Relaxed structures: NbMoN2

A uniaxial stress strained NbMoN2 along [0001]. Positive strain is tensile. The atoms and the rest of the lattice relaxed, so that the only stress is the imposed one.

NbMoN2 (P-3m1), unstable to distortion according to a learned potential, relaxed in LDA (Quantum ESPRESSO):
{"group": "P-3m1", "cell": {"a": 2.85, "c": 5.688}, "sites": [["Mo", "1b", 0, 0, 0.5], ["N", "2d", "1/3", "2/3", 0.7445], ["Nb", "1a", 0, 0, 0]]}

NbMoN2 (P-3m1), +1% uniaxial strain along [0001], relaxed in PBE (VASP):
{"group": "P-3m1", "cell": {"a": 2.889, "c": 5.825}, "sites": [["Mo", "1b", 0, 0, 0.5], ["N", "2d", "1/3", "2/3", 0.7452], ["Nb", "1a", 0, 0, 0]]}

NbMoN2 (P-3m1), +2% uniaxial strain along [0001], relaxed in PBE (VASP):
{"group": "P-3m1", "cell": {"a": 2.883, "c": 5.882}, "sites": [["Mo", "1b", 0, 0, 0.5], ["N", "2d", "1/3", "2/3", 0.745], ["Nb", "1a", 0, 0, 0]]}

NbMoN2 (P-3m1), +3% uniaxial strain along [0001], relaxed in PBE (VASP):
{"group": "P-3m1", "cell": {"a": 2.877, "c": 5.94}, "sites": [["Mo", "1b", 0, 0, 0.5], ["N", "2d", "1/3", "2/3", 0.7448], ["Nb", "1a", 0, 0, 0]]}

NbMoN2 (P-3m1), +3% uniaxial strain along [0001], relaxed in LDA (Quantum ESPRESSO):
{"group": "P-3m1", "cell": {"a": 2.83, "c": 5.859}, "sites": [["Mo", "1b", 0, 0, 0.5], ["N", "2d", "1/3", "2/3", 0.7439], ["Nb", "1a", 0, 0, 0]]}

NbMoN2 (P-3m1), +3% uniaxial strain along [0001], other dimensions held, relaxed in PBE (VASP):
{"group": "P-3m1", "cell": {"a": 2.896, "c": 5.94}, "sites": [["Mo", "1b", 0, 0, 0.5], ["N", "2d", "1/3", "2/3", 0.745], ["Nb", "1a", 0, 0, 0]]}
